Relaxed structures: SrLaGaO4

Biaxial strain was applied to SrLaGaO4 in the (110) plane. Positive strain is tensile. The atoms and the rest of the lattice relaxed, so that the only stress is the imposed one.

SrLaGaO4 (I4mm), +0.5% biaxial strain in the (110) plane, relaxed in PBEsol (VASP):
{"group": "Fmm2", "cell": {"a": 5.41, "b": 5.459, "c": 12.551}, "sites": [["Ga", "4a", 0, 0, 0.0066], ["La", "4a", 0, 0, 0.3586], ["O", "4a", 0, 0, 0.1694], ["O", "4a", 0, 0, 0.8347], ["O", "8b", 0.25, 0.25, 0.4942], ["Sr", "4a", 0, 0, 0.6423]]}

SrLaGaO4 (I4mm), +1% biaxial strain in the (110) plane, relaxed in PBEsol (VASP):
{"group": "Fmm2", "cell": {"a": 5.388, "b": 5.486, "c": 12.613}, "sites": [["Ga", "4a", 0, 0, 0.0068], ["La", "4a", 0, 0, 0.3587], ["O", "4a", 0, 0, 0.1693], ["O", "4a", 0, 0, 0.8346], ["O", "8b", 0.25, 0.25, 0.494], ["Sr", "4a", 0, 0, 0.6425]]}

SrLaGaO4 (I4mm), +1.5% biaxial strain in the (110) plane, relaxed in PBEsol (VASP):
{"group": "Fmm2", "cell": {"a": 5.367, "b": 5.514, "c": 12.676}, "sites": [["Ga", "4a", 0, 0, 0.0072], ["La", "4a", 0, 0, 0.3588], ["O", "4a", 0, 0, 0.1691], ["O", "4a", 0, 0, 0.8346], ["O", "8b", 0.25, 0.25, 0.4938], ["Sr", "4a", 0, 0, 0.6427]]}

SrLaGaO4 (I4mm), +1.5% biaxial strain in the (110) plane, other dimensions held, relaxed in PBEsol (VASP):
{"group": "Fmm2", "cell": {"a": 5.432, "b": 5.514, "c": 12.676}, "sites": [["Ga", "4a", 0, 0, 0.0066], ["La", "4a", 0, 0, 0.359], ["O", "4a", 0, 0, 0.1691], ["O", "4a", 0, 0, 0.835], ["O", "8b", 0.25, 0.25, 0.4938], ["Sr", "4a", 0, 0, 0.6427]]}
